Relaxed structures: In3PAsSb

In In3PAsSb, every In atom was replaced by Al or Ga. Each began in the structure of In3PAsSb, and the atoms and the lattice relaxed within its symmetry.

Ga3PAsSb (Imm2), held on the lattice of In3PAsSb, relaxed in PBE (VASP):
{"group": "Imm2", "cell": {"a": 4.431, "b": 4.431, "c": 18.752}, "sites": [["As", "2a", 0, 0, 0.2555], ["Ga", "2b", 0, 0.5, 0.3369], ["Ga", "2b", 0, 0.5, 0.6739], ["Ga", "2b", 0, 0.5, 0.9892], ["P", "2a", 0, 0, 0.913], ["Sb", "2a", 0, 0, 0.5815]]}
